Magnetic moments of Sr2Co2As3 (C2/m)

The starting structure is that of Sr2Zn2As3 (C2/m), with Zn replaced by Co.

Method
VASP relaxed the atoms and the lattice in PBE, with PBE PAW potentials (Co, As, Sr_sv), a 520 eV cutoff, Gaussian smearing of 0.1 eV and 7×7×7 k-points along the computed cell's own vectors. The spins are collinear and spin–orbit coupling is left out, so no moment has an orbital part. An atom's moment is the part within a sphere round it, so the atoms' moments needn't add up to the cell's. In a test, a search of spin orders like the one below ended with antiparallel spins for three in four known antiferromagnets, and with parallel ones for seven in eight ferromagnets.

Computing times, on virtual CPUs of a shared Intel Xeon server
Method | k-points | Work | Runs | Total CPU time
PBE (VASP) | 7×7×7 | 1 cell of 14 atoms, relaxed | 6 | 47 h
A total includes any relaxation, mostly from another method's geometry, and further runs for band edges, spin states, other properties or references, whose cells and meshes can differ.

The PBE formation energy is against the pure elements, each relaxed by the same method, and has no fitted corrections. In a test on known compounds, such values lay typically 0.05 eV per atom from measured enthalpies, and over 0.18 in one case of ten. It doesn't show whether the crystal is stable against other compounds.

Structure
The crystal is monoclinic (C2/m). Its 14-atom cell in extended XYZ format, in Å:
14
Lattice="0 -4.0292 0 -7.986 2.0146 -0.1976 -1.2697 2.0146 -9.5663" pbc="T T T"
Co -2.874 -2.015 -6.56
Co -6.382 2.015 -3.204
Co -4.895 0 -6.292
Co -4.361 0 -3.472
As -1.138 -2.015 -8.196
As -8.118 2.015 -1.568
As -4.254 -2.015 -2.262
As -5.002 2.015 -7.501
As -6.404 0 -4.452
As -2.852 0 -5.312
Sr -1.411 -2.015 -3.325
Sr -7.845 2.015 -6.439
Sr -3.337 0 -9.225
Sr -5.919 0 -0.539

Spin moments in μB, in the same order of atoms:
PBE: 0.06 0.06 −0.02 −0.02 0.00 0.00 0.00 0.00 0.00 0.00 0.00 0.00 0.00 0.00

Results
Property | Method and value
Net spin moment of the 14-atom cell | PBE gives 0.08 μB
Formation energy | PBE gives −0.627 eV/atom
Volume | PBE gives 21.91 Å³ per atom

In PBE the state given has no atom with a moment of 0.1 μB or more, and no gap or one of under 0.1 eV. Its spins started with sizes of 2.5 μB on Co. The crystal was first relaxed from a start with parallel spins, and two other patterns of signs were then tried at that geometry. The first state is the one given. The nearest other had no atom with a moment of 0.1 μB or more, with a net moment of 0.00 μB for this cell, and lay within 1 meV per atom of Co of it, above or below. So small a difference leaves the true order open. The relaxation kept the symmetry of the atoms and their starting spins. Any distortions of under 0.02 Å were then averaged out.